Crystal record: Rb2MgC2O6 (R-3m)

Rb2MgC2O6 was built from Na2MgC2O6 (R-3) by replacing Na by Rb.

Method
The geometry is from PBEsol (VASP, 520 eV cutoff) under symmetry constraints. Single-point runs followed with the hybrid HSE06 (VASP). Values from the machine-learned potential MACE-MPA-0 follow a separate relaxation.

Computing times, on virtual CPUs of a shared server
Method | k-points | One run
PBEsol (VASP) | 6×6×6 | 2.7 min on 1 CPU
HSE06 (VASP) | 3×3×3 | 5.8 min on 4 CPUs
MACE-MPA-0 | n/a | under 1 s on 1 CPU
One run is the wall time to compute the 11-atom cell from scratch, at fixed geometry with those k-points, plus any analysis of its bands, orbitals and charges, which differs between methods.

The formation energy's elemental references include diamond-cubic C.

Structure
data_Rb2MgC2O6
_symmetry_space_group_name_H-M 'R-3m'
_symmetry_Int_Tables_number 166
_cell_length_a 5.224
_cell_length_b 5.224
_cell_length_c 18.198
_cell_angle_alpha 90
_cell_angle_beta 90
_cell_angle_gamma 120
loop_
_atom_site_label
_atom_site_fract_x
_atom_site_fract_y
_atom_site_fract_z
C1 0 0 0.3987
O1 0.1899 0.3797 0.0668
Rb1 0 0 0.2101
Mg1 0 0 0

Rb has 6 O at 2.81 Å; Mg has 6 O at 2.10 Å; C has 3 O at 1.30 Å.

Properties
Property | Method and value
Band gap (eV) | PBEsol gives 4.15, HSE06 gives 6.23
Formation energy (eV/atom) | PBEsol gives −1.958, MACE-MPA-0 gives −2.030
Volume per atom (Å³) | PBEsol gives 13.03, MACE-MPA-0 gives 13.95
Mean static permittivity | PBEsol gives 6.7
Bulk modulus (GPa) | PBEsol gives 52, MACE-MPA-0 gives 52
Harmonic-mean electron mass (m_e) | PBEsol gives 1.223
Mean electronic permittivity | PBEsol gives 2.67

In PBEsol the gap is direct; the valence edge is mainly O p; the conduction edge is mainly C p and O p.

Stability
At 0 K, PBEsol finds no imaginary vibration at the zone centre.